Relaxed structures: WMoC

One point defect at a time was put into WMoC: C vacancy (next to 4 Mo and 2 W); W vacancy; H interstitial. The perfect cell has 30 atoms. Its lattice was held, and the atoms relaxed.

WMoC (I-4m2), relaxed in r2SCAN:
{"group": "I-4m2", "cell": {"a": 4.297, "c": 7.995}, "sites": [["C", "2b", 0, 0, 0.5], ["C", "2d", 0, 0.5, 0.75], ["Mo", "4f", 0, 0.5, 0.0131], ["W", "4e", 0, 0, 0.2429]]}

A neutral C vacancy (next to 4 Mo and 2 W) in WMoC (I-4m2), 30-atom cell, relaxed in r2SCAN:
{"group": "I-4", "cell": {"a": 9.607, "c": 7.995}, "sites": [["C", "2c", 0, 0.5, 0.25], ["C", "8g", 0.0992, 0.1993, 0.7507], ["C", "8g", 0.1034, 0.7002, 0.0002], ["Mo", "4f", 0, 0.5, 0.5118], ["Mo", "8g", 0.1003, 0.2012, 0.0138], ["Mo", "8g", 0.1011, 0.201, 0.4855], ["W", "4e", 0, 0, 0.2634], ["W", "8g", 0.0982, 0.7024, 0.2607], ["W", "8g", 0.0997, 0.7006, 0.7399]]}

A neutral C vacancy (next to 4 Mo and 2 W) in WMoC (I-4m2), 30-atom cell, relaxed in PBE:
{"group": "I-4", "cell": {"a": 9.628, "c": 8.059}, "sites": [["C", "2c", 0, 0.5, 0.25], ["C", "8g", 0.0994, 0.1995, 0.7496], ["C", "8g", 0.1041, 0.6996, 0.0003], ["Mo", "4f", 0, 0.5, 0.5101], ["Mo", "8g", 0.0995, 0.2001, 0.0104], ["Mo", "8g", 0.1005, 0.1998, 0.4878], ["W", "4e", 0, 0, 0.2566], ["W", "8g", 0.0981, 0.7021, 0.2588], ["W", "8g", 0.0997, 0.7006, 0.7416]]}

A neutral W vacancy in WMoC (I-4m2), 30-atom cell, relaxed in r2SCAN:
29
Lattice="-6.4448 2.1483 -3.9973 2.1483 6.4448 -3.9973 6.4448 -2.1483 -3.9973" pbc="T T T"
C 0.021 6.439 -9.998
Mo 6.459 4.306 -8.075
Mo 0.021 2.247 -8.005
C 2.141 2.153 -7.99
Mo 2.141 4.359 -8.033
C -2.178 6.458 -7.955
Mo 4.297 2.148 -7.91
Mo 0.039 6.459 -7.94
W -4.27 4.295 -6.05
W -0.026 4.298 -6.05
C 2.127 0.006 -6.001
W 4.311 0.008 -6.017
C -2.148 4.297 -5.987
C 2.137 4.296 -6.015
W 4.282 4.288 -6.017
W -2.232 2.121 -5.909
W 2.209 2.11 -5.929
W 6.384 2.186 -5.929
W -2.065 6.472 -5.909
C 0 0 -4.067
Mo -4.311 2.139 -4.078
Mo 4.297 2.148 -4.098
C 4.327 -0.013 -3.958
Mo 0.007 2.085 -4.036
Mo 2.127 4.197 -4.007
C 0.008 4.291 -3.992
Mo 2.109 -0.014 -3.943
C 0.012 2.149 -2.018
W 0 0 -1.919

A neutral W vacancy in WMoC (I-4m2), 30-atom cell, relaxed in PBE:
29
Lattice="-6.4586 2.1529 -4.0293 2.1529 6.4586 -4.0293 6.4586 -2.1529 -4.0293" pbc="T T T"
C 0.033 6.453 -10.077
Mo 0.019 2.234 -8.065
C 2.147 2.161 -8.055
Mo 6.468 4.311 -8.119
Mo 2.144 4.365 -8.087
Mo 4.306 2.153 -7.989
C -2.176 6.47 -8.025
Mo 0.038 6.473 -8.02
W 4.319 0.008 -6.056
W -4.283 4.307 -6.089
W -0.023 4.305 -6.089
C 2.144 4.304 -6.058
W 4.292 4.297 -6.056
C 2.12 0.005 -6.048
W -2.228 2.128 -5.972
W 2.212 2.119 -5.989
W 6.399 2.186 -5.989
C -2.153 4.306 -6.037
W -2.077 6.483 -5.972
C 0 0 -4.102
Mo -4.315 2.147 -4.089
Mo 0.009 2.093 -4.058
Mo 4.306 2.153 -4.114
Mo 2.115 -0.014 -3.99
C 4.328 -0.011 -3.996
Mo 2.134 4.225 -4.036
C 0.006 4.297 -4.026
C 0.009 2.155 -2.028
W 0 0 -1.949

A neutral H interstitial in WMoC (I-4m2), 30-atom cell, relaxed in r2SCAN:
31
Lattice="-6.4448 2.1483 -3.9973 2.1483 6.4448 -3.9973 6.4448 -2.1483 -3.9973" pbc="T T T"
C 0 6.442 -9.993
Mo 2.147 4.295 -8.099
Mo 6.442 4.294 -8.099
C 2.144 2.146 -7.995
H 4.294 4.293 -7.995
C -2.15 6.443 -7.995
Mo -0.002 2.146 -7.886
Mo 4.294 2.147 -7.89
Mo 0.007 6.442 -7.892
W -0.002 0 -6.056
W 4.297 -0.001 -6.057
W -4.301 4.294 -6.057
W -0.002 4.293 -6.056
C 2.147 0 -5.996
C -2.151 4.292 -5.996
C 2.144 4.295 -5.996
W 4.295 4.295 -6.002
W -2.15 6.443 -5.989
W -2.148 2.146 -5.936
W 2.144 2.146 -5.936
W 6.443 2.144 -5.934
Mo -0.002 2.146 -4.105
Mo 4.293 2.138 -4.1
Mo -4.297 2.155 -4.1
C -0.002 0 -3.997
C 4.297 -0.002 -3.998
C -0.002 4.293 -3.997
Mo 2.147 -0.003 -3.893
Mo 2.137 4.296 -3.895
C -0.002 2.146 -1.999
W -0.002 0.001 -1.937

A neutral H interstitial in WMoC (I-4m2), 30-atom cell, relaxed in PBE:
31
Lattice="-6.4586 2.1529 -4.0293 2.1529 6.4586 -4.0293 6.4586 -2.1529 -4.0293" pbc="T T T"
C 0 6.456 -10.072
C 2.148 2.151 -8.059
Mo 2.153 4.305 -8.141
H 4.304 4.302 -8.059
Mo 6.455 4.303 -8.141
C -2.155 6.457 -8.059
Mo -0.002 2.151 -7.972
Mo 4.303 2.153 -7.976
Mo 0.005 6.456 -7.975
W -0.002 0.001 -6.094
W 4.306 -0.001 -6.094
W -4.31 4.303 -6.094
W -0.002 4.301 -6.094
C 2.152 0 -6.045
W 6.458 2.148 -5.994
W -2.152 2.151 -5.994
W 2.148 2.151 -5.994
C -2.155 4.302 -6.045
C 2.149 4.304 -6.043
W 4.304 4.304 -6.047
W -2.155 6.457 -6.041
Mo 4.303 2.144 -4.113
Mo -4.307 2.158 -4.113
Mo -0.002 2.151 -4.116
C -0.002 0.001 -4.029
C 4.306 -0.001 -4.029
C -0.002 4.301 -4.029
Mo 2.152 -0.003 -3.947
Mo 2.144 4.304 -3.946
W -0.003 0.001 -1.965
C -0.002 2.151 -2.015
